Relaxed structures: ZnSnO3

In ZnSnO3, one Sn atom in 8 was replaced by Na, Zr or Ir. All runs used one cell of 40 atoms, in which the atoms and the lattice relaxed.

Na substituting for Sn in ZnSnO3 (R3c), 1 in 8, spin-polarized, relaxed in r2SCAN:
{"group": "R3", "cell": {"a": 10.532, "c": 14.098}, "sites": [["Na", "3a", 0, 0, 0.2304], ["O", "9b", 0.001, 0.6518, 0.1224], ["O", "9b", 0.006, 0.8348, 0.9568], ["O", "9b", 0.0067, 0.1571, 0.1119], ["O", "9b", 0.0102, 0.8549, 0.6193], ["O", "9b", 0.0147, 0.1842, 0.4504], ["O", "9b", 0.0176, 0.3344, 0.947], ["O", "9b", 0.149, 0.6877, 0.9517], ["O", "9b", 0.1665, 0.4871, 0.4514], ["Sn", "3a", 0, 0, 0.7187], ["Sn", "9b", 0.1659, 0.8315, 0.0512], ["Sn", "9b", 0.1664, 0.3366, 0.5501], ["Zn", "3a", 0, 0, 0.0251], ["Zn", "3a", 0, 0, 0.503], ["Zn", "9b", 0.1675, 0.8312, 0.3323], ["Zn", "9b", 0.1729, 0.3465, 0.8384]]}

Na substituting for Sn in ZnSnO3 (R3c), 1 in 8, spin-polarized, relaxed in PBEsol:
{"group": "R3", "cell": {"a": 10.547, "c": 14.087}, "sites": [["Na", "3a", 0, 0, 0.2315], ["O", "9b", 0.0056, 0.1565, 0.1119], ["O", "9b", 0.0077, 0.8364, 0.9557], ["O", "9b", 0.0078, 0.8543, 0.6186], ["O", "9b", 0.0163, 0.6821, 0.455], ["O", "9b", 0.0167, 0.184, 0.4496], ["O", "9b", 0.0181, 0.336, 0.9465], ["O", "9b", 0.1484, 0.6878, 0.9515], ["O", "9b", 0.165, 0.4856, 0.4506], ["Sn", "3a", 0, 0, 0.7195], ["Sn", "9b", 0.166, 0.8317, 0.0519], ["Sn", "9b", 0.1669, 0.3366, 0.5511], ["Zn", "3a", 0, 0, 0.0246], ["Zn", "3a", 0, 0, 0.5039], ["Zn", "9b", 0.1665, 0.831, 0.3339], ["Zn", "9b", 0.1724, 0.3462, 0.839]]}

Zr substituting for Sn in ZnSnO3 (R3c), 1 in 8, relaxed in r2SCAN:
{"group": "R3", "cell": {"a": 10.547, "c": 14.081}, "sites": [["O", "9b", 0.0054, 0.3522, 0.6185], ["O", "9b", 0.0055, 0.6566, 0.1222], ["O", "9b", 0.0065, 0.8513, 0.6205], ["O", "9b", 0.007, 0.1568, 0.1194], ["O", "9b", 0.0112, 0.8276, 0.9536], ["O", "9b", 0.0118, 0.185, 0.4538], ["O", "9b", 0.1723, 0.6834, 0.9572], ["O", "9b", 0.1736, 0.4874, 0.4525], ["Sn", "3a", 0, 0, 0.7164], ["Sn", "9b", 0.0005, 0.5008, 0.717], ["Sn", "9b", 0.1662, 0.8329, 0.5505], ["Zn", "3a", 0, 0, 0.4984], ["Zn", "3a", 0, 0, 0.9997], ["Zn", "9b", 0.0009, 0.4985, 0.4983], ["Zn", "9b", 0.1664, 0.3349, 0.3337], ["Zr", "3a", 0, 0, 0.2193]]}

Zr substituting for Sn in ZnSnO3 (R3c), 1 in 8, relaxed in PBEsol:
{"group": "R3", "cell": {"a": 10.558, "c": 14.066}, "sites": [["O", "9b", 0.0038, 0.6556, 0.1218], ["O", "9b", 0.004, 0.3521, 0.6179], ["O", "9b", 0.0047, 0.8507, 0.6198], ["O", "9b", 0.0066, 0.1558, 0.1194], ["O", "9b", 0.0123, 0.8291, 0.9532], ["O", "9b", 0.013, 0.1848, 0.4533], ["O", "9b", 0.1719, 0.4862, 0.4518], ["O", "9b", 0.1723, 0.683, 0.957], ["Sn", "3a", 0, 0, 0.717], ["Sn", "9b", 0.0003, 0.5008, 0.7176], ["Sn", "9b", 0.1662, 0.8327, 0.5512], ["Zn", "3a", 0, 0, 0.0009], ["Zn", "3a", 0, 0, 0.4991], ["Zn", "9b", 0.0003, 0.4977, 0.4991], ["Zn", "9b", 0.1661, 0.3344, 0.3343], ["Zr", "3a", 0, 0, 0.2196]]}

Ir substituting for Sn in ZnSnO3 (R3c), 1 in 8, spin-polarized, relaxed in r2SCAN:
{"group": "R3", "cell": {"a": 10.527, "c": 13.96}, "sites": [["Ir", "3a", 0, 0, 0.2128], ["O", "9b", 0.0053, 0.8504, 0.6203], ["O", "9b", 0.0058, 0.6546, 0.1203], ["O", "9b", 0.0066, 0.154, 0.1222], ["O", "9b", 0.0076, 0.3522, 0.6214], ["O", "9b", 0.012, 0.1848, 0.4543], ["O", "9b", 0.0121, 0.8267, 0.9545], ["O", "9b", 0.1722, 0.4888, 0.4545], ["O", "9b", 0.1731, 0.1565, 0.2866], ["Sn", "3a", 0, 0, 0.7176], ["Sn", "9b", 0.1666, 0.8331, 0.5506], ["Sn", "9b", 0.167, 0.8322, 0.051], ["Zn", "3a", 0, 0, 0.4986], ["Zn", "3a", 0, 0, 0.9984], ["Zn", "9b", 0.0022, 0.5008, 0.9969], ["Zn", "9b", 0.1673, 0.8323, 0.8336]]}

Ir substituting for Sn in ZnSnO3 (R3c), 1 in 8, spin-polarized, relaxed in PBEsol:
{"group": "R3", "cell": {"a": 10.542, "c": 13.938}, "sites": [["Ir", "3a", 0, 0, 0.2129], ["O", "9b", 0.0033, 0.8497, 0.6197], ["O", "9b", 0.0039, 0.6535, 0.1197], ["O", "9b", 0.0051, 0.1522, 0.1223], ["O", "9b", 0.0063, 0.352, 0.6208], ["O", "9b", 0.0135, 0.8283, 0.9539], ["O", "9b", 0.0137, 0.1847, 0.4536], ["O", "9b", 0.1708, 0.4875, 0.4537], ["O", "9b", 0.1721, 0.1559, 0.2862], ["Sn", "3a", 0, 0, 0.7181], ["Sn", "9b", 0.1664, 0.8329, 0.5513], ["Sn", "9b", 0.1672, 0.8323, 0.0519], ["Zn", "3a", 0, 0, 0.4993], ["Zn", "3a", 0, 0, 0.9992], ["Zn", "9b", 0.0029, 0.5012, 0.9978], ["Zn", "9b", 0.1671, 0.3347, 0.8345]]}
